Relaxed structures: Cd2HgSeTe2

In Cd2HgSeTe2, one Te atom in 10 (next to 2 Cd and 2 Hg) was replaced by P or Sb. All runs used one cell of 30 atoms, in which the atoms and the lattice relaxed.

P substituting for Te (next to 2 Cd and 2 Hg) in Cd2HgSeTe2 (Imm2), 1 in 10, relaxed in PBE:
30
Lattice="-4.5743 -9.1359 0 9.1399 -4.5636 0 2.2828 -6.8498 9.5984" pbc="T T T"
Cd 4.565 -13.691 0.004
Cd -0.001 -4.576 0.004
Cd 4.569 -4.565 0.007
Cd 0.19 -9.143 0.156
Cd 4.374 -9.123 0.156
P 2.282 -9.133 1.601
Te -2.253 -9.131 1.663
Te 6.817 -9.136 1.663
Te 2.278 -4.591 1.704
Te 6.86 -4.539 1.704
Hg 2.277 -11.137 3.061
Hg 2.287 -7.13 3.061
Hg -2.274 -11.402 3.374
Hg 6.852 -11.415 3.399
Hg 6.838 -6.864 3.374
Se 0.05 -11.417 4.79
Se 4.518 -11.395 4.789
Se 0.046 -6.872 4.789
Se 4.514 -6.85 4.79
Se 4.565 -15.983 4.852
Cd -0.005 -13.701 6.238
Cd -0.022 -9.145 6.246
Cd 4.586 -9.122 6.246
Cd 4.549 -13.655 6.266
Cd 9.155 -9.175 6.266
Te 2.282 -9.133 7.93
Te 6.859 -18.22 7.963
Te 2.271 -13.746 7.963
Te 6.838 -13.73 7.959
Te 6.866 -9.1 7.959

Sb substituting for Te (next to 2 Cd and 2 Hg) in Cd2HgSeTe2 (Imm2), 1 in 10, relaxed in PBE:
30
Lattice="-4.595 -9.1695 0 9.2169 -4.5983 0 2.311 -6.8839 9.6999" pbc="T T T"
Cd -0.021 -9.16 0.026
Cd 4.648 -9.195 0.026
Cd 4.611 -4.593 0.007
Sb 2.314 -9.178 1.565
Te -2.341 -9.152 1.687
Te 6.968 -9.204 1.687
Te 2.323 -4.583 1.71
Te 6.9 -4.602 1.71
Hg 2.335 -11.32 3.272
Hg 2.292 -7.036 3.272
Hg 6.922 -11.477 3.435
Hg -2.284 -11.442 3.389
Hg 6.911 -6.914 3.389
Se 4.625 -16.062 4.89
Se 0.018 -11.464 4.866
Se 4.61 -11.49 4.89
Se 0.017 -6.866 4.89
Se 4.61 -6.892 4.866
Cd 0.016 -13.762 6.293
Cd 0.004 -9.173 6.311
Cd 4.623 -9.182 6.311
Cd 4.626 -13.773 6.354
Cd 9.218 -9.181 6.354
Te 6.948 -18.365 8.005
Te 2.301 -13.758 8.005
Te 6.94 -13.778 8.022
Te 2.314 -9.178 7.998
Te 6.905 -9.175 8.022
Cd 2.367 -11.461 9.697
Cd 11.477 -11.492 9.697
